Relaxed structures: NaMgF3

In NaMgF3, every Na atom was replaced by Li, K or Ag. Each began in the structure of NaMgF3, and the atoms and the lattice relaxed within its symmetry.

NaMgF3 (Pm-3m), unstable to distortion according to a learned potential, relaxed in PBEsol (ABINIT):
{"group": "Pm-3m", "cell": {"a": 3.911}, "sites": [["F", "3c", 0, 0.5, 0.5], ["Mg", "1b", 0.5, 0.5, 0.5], ["Na", "1a", 0, 0, 0]]}

LiMgF3 (Pm-3m), unstable to distortion according to a learned potential, relaxed in PBEsol (ABINIT):
{"group": "Pm-3m", "cell": {"a": 3.874}, "sites": [["F", "3c", 0, 0.5, 0.5], ["Li", "1a", 0, 0, 0], ["Mg", "1b", 0.5, 0.5, 0.5]]}

KMgF3 (Pm-3m), relaxed in PBEsol (ABINIT):
{"group": "Pm-3m", "cell": {"a": 3.996}, "sites": [["F", "3c", 0, 0.5, 0.5], ["K", "1a", 0, 0, 0], ["Mg", "1b", 0.5, 0.5, 0.5]]}

AgMgF3 (Pm-3m), unstable to distortion according to a learned potential, relaxed in PBEsol (ABINIT):
{"group": "Pm-3m", "cell": {"a": 3.917}, "sites": [["Ag", "1a", 0, 0, 0], ["F", "3c", 0, 0.5, 0.5], ["Mg", "1b", 0.5, 0.5, 0.5]]}

AgMgF3 (Pm-3m), held on the lattice of NaMgF3, relaxed in PBEsol (ABINIT):
{"group": "Pm-3m", "cell": {"a": 3.911}, "sites": [["Ag", "1a", 0, 0, 0], ["F", "3c", 0, 0.5, 0.5], ["Mg", "1b", 0.5, 0.5, 0.5]]}
